Computed properties of SrAg4Bi2 (R-3m)

The starting structure is that of SrAg4Sb2 (R-3m), with Sb replaced by Bi.

How was it computed?
PBE: plane-wave DFT (VASP), gave the structure
SevenNet-l3i5: machine-learned potential, relaxed for itself

Computing times, on virtual CPUs of a shared server
Method | k-points | One run
PBE (VASP) | 9×9×9 | 3.7 min on 2 CPUs
SCAN (VASP) | 9×9×9 | 5.1 min on 6 CPUs
SevenNet-l3i5 | n/a | under 1 s on 1 CPU
One run is the wall time to compute the 7-atom cell from scratch, at fixed geometry with those k-points, plus any analysis of its bands, orbitals and charges, which differs between methods.

A machine-learned potential finds that this structure, once disturbed, distorts and gains at least 6 meV per atom. The density of states is a broadened average over interpolated bands, and can be 20% or more from the value at the Fermi level itself.

Where are the atoms?
The crystal is trigonal (R-3m). Its primitive cell in extended XYZ format, in Å:
7
Lattice="2.4435 4.2323 0 -2.4435 4.2323 0 0 -2.8215 8.5458" pbc="T T T"
Sr 0 0 0
Ag 0 5.643 4.911
Ag 0 0 3.635
Ag 0 2.822 5.796
Ag 0 2.822 2.75
Bi 0 5.643 1.958
Bi 0 0 6.588

What is known of its stability?
At 0 K, local-orbital revPBE in the program SIESTA finds no imaginary vibration at the zone centre, though SevenNet-l3i5 finds it unstable against strain.

What does the calculation predict?
Method | Formation energy (eV/atom) | Volume per atom (Å³) | Density of states at E_F (states/eV per atom) | Highest phonon at Γ (cm⁻¹)
PBE | −0.213 | 25.25 | 0.17 | n/a
SevenNet-l3i5 | −0.200 | 25.16 | n/a | 113

It has no band gap in PBE, and the states at the Fermi level are mainly Bi p, Ag d and Ag p.